Relaxed structures: SiC

One point defect at a time was put into SiC: C-on-Si antisite (site 2 of 3); O interstitial. The perfect cell has 48 atoms. Its lattice was held, and the atoms relaxed.

A neutral C-on-Si antisite (site 2 of 3) in SiC (P63mc), 48-atom cell, relaxed in PBEsol (VASP):
{"group": "P3m1", "cell": {"a": 6.161, "c": 15.115}, "sites": [["C", "1a", 0, 0, 0.3755], ["C", "1a", 0, 0, 0.8668], ["C", "1b", "1/3", "2/3", 0.2077], ["C", "1b", "1/3", "2/3", 0.5561], ["C", "1b", "1/3", "2/3", 0.6646], ["C", "1c", "2/3", "1/3", 0.0416], ["C", "1c", "2/3", "1/3", 0.708], ["C", "3d", 0, 0.5, 0.874], ["C", "3d", 0.003, 0.5015, 0.3769], ["C", "3d", 0.1659, 0.3319, 0.0407], ["C", "3d", 0.1825, 0.3649, 0.703], ["C", "3d", 0.3334, 0.1667, 0.5418], ["C", "3d", 0.3337, 0.1669, 0.2092], ["Si", "1a", 0, 0, 0.5006], ["Si", "1a", 0, 0, 0.9962], ["Si", "1b", "1/3", "2/3", 0.3333], ["Si", "1c", "2/3", "1/3", 0.167], ["Si", "1c", "2/3", "1/3", 0.8328], ["Si", "3d", 0.0001, 0.5001, 0.9992], ["Si", "3d", 0.0037, 0.5018, 0.5035], ["Si", "3d", 0.1661, 0.3322, 0.1666], ["Si", "3d", 0.1702, 0.3405, 0.8293], ["Si", "3d", 0.3334, 0.1667, 0.335], ["Si", "3d", 0.3364, 0.1682, 0.6658]]}

A neutral O interstitial in SiC (P63mc), 48-atom cell, relaxed in PBEsol (VASP):
49
Lattice="6.161 0 0 -3.0805 5.3356 0 0 0 15.1149" pbc="T T T"
C 3.08 1.779 0.529
C 0.004 1.779 0.594
C -1.53 4.441 0.591
C 1.542 4.443 0.594
Si 3.086 1.775 2.379
Si 0.005 1.775 2.471
Si -1.52 4.435 2.467
Si 1.545 4.444 2.471
C 1.579 0.895 3.029
C 4.589 0.908 3.018
C 3.095 3.52 3.029
C 0.015 3.548 3.124
Si 1.646 0.896 4.895
Si 4.635 0.881 4.89
Si 3.127 3.462 4.895
Si 0.027 3.541 5.02
C -2.999 5.289 5.175
C -1.513 2.627 5.634
C 1.581 2.644 5.636
C 0.049 5.332 5.634
O 5.713 0.258 6.446
Si 1.558 2.658 7.549
Si 3.103 0.003 7.563
Si 4.63 2.647 7.563
Si 6.133 0.016 7.977
C 0.015 3.548 8.17
C 1.575 0.894 8.252
C 3.093 3.524 8.252
C 4.55 0.93 8.364
Si 1.561 0.902 10.136
Si 3.08 3.533 10.136
Si 0.005 3.554 10.072
Si 4.576 0.915 10.188
C 0 1.783 10.723
C -1.535 4.443 10.71
C 1.536 4.444 10.723
C 3.058 1.791 10.799
Si 0.002 1.783 12.598
Si 3.069 1.785 12.646
Si -1.536 4.444 12.591
Si 1.537 4.442 12.598
C -1.535 2.671 13.206
C 1.527 2.675 13.219
C -3.079 5.335 13.205
C 0 5.329 13.206
Si -1.531 2.668 15.078
Si 1.534 2.672 15.083
Si -3.076 5.333 15.093
Si 0.004 5.327 15.078
